Triclinic In2P2S2Te3Se3 from first principles

This crystal was built from InPSSe3 (P1) by replacing 50% of the Se by Te in an ordered pattern.

Our DFT code relaxed the cell in r2SCAN, with our DFT code's soft PAW datasets, plane waves to 500 eV, Gaussian smearing of 0.02 eV. That geometry also served for the hybrid HSE06 (our DFT code). A copy was also relaxed with PBEsol (our DFT code).

Computing times, on virtual CPUs of a shared AMD EPYC server
Method | k-points | One run
r2SCAN (our DFT code) | 4×4×3 | 2.1 min on 1 CPU
PBEsol (our DFT code) | 4×4×3 | 96 s on 1 CPU
r2SCAN+D4 (our DFT code) | 4×4×3 | 73 s on 1 CPU
SCAN+rVV10 (VASP) | 4×4×3 | not given
DD-RSH-CAM (VASP) | 2×2×2 | not given
HSE06 (our DFT code) | 2×2×2 | 66 s on 1 CPU
One run is the wall time to compute the 12-atom cell from scratch, at fixed geometry with those k-points, plus any analysis of its bands, orbitals and charges, which differs between methods. One run of DD-RSH-CAM (VASP) leaves out the run for its permittivity.

Spin-orbit coupling is left out of the properties listed below, though the crystal holds Te. The formation energy's elemental references include orthorhombic P and the S8 molecule.

Property | r2SCAN | HSE06 | PBEsol
Band gap (eV) | 1.25 | 1.76 | 0.77
Formation energy (eV/atom) | −0.283 | n/a | −0.165
Volume per atom (Å³) | 31.05 | n/a | 29.00
Bulk modulus (GPa) | n/a | n/a | 19

In r2SCAN the gap is direct in this ordered cell; the valence edge is mainly Te p. The machine-learned potential PET-OMAD-S+D3(BJ) disagrees on the volume per atom, giving 26.38 Å³.

At 0 K, r2SCAN finds no imaginary vibration at the zone centre, though PBEsol finds a vibration that is very soft or unstable. Its r2SCAN energy of mixing from InPSSe3 and InPSTe3 in the P1 structure is +9 meV/atom.

The crystal is triclinic (P1). Its primitive cell in POSCAR format:
In2P2S2Te3Se3
1.0
-2.9489 -3.1431 4.8276
3.1475 3.2714 4.8761
-5.9863 6.2989 0.0651
P S Se Te In
2 2 3 3 2
Direct
0.9744 0.4998 0.7507
0.4899 0.0015 0.2392
0.664 0.5877 0.7583
0.18 0.0941 0.251
0.6011 0.1361 0.0228
0.5789 0.6714 0.2287
0.0689 0.1701 0.7363
0.0904 0.6534 0.5108
0.1568 0.5961 0.9863
0.6683 0.0992 0.477
0.9931 0.9973 0.0054
0.5034 0.4991 0.5005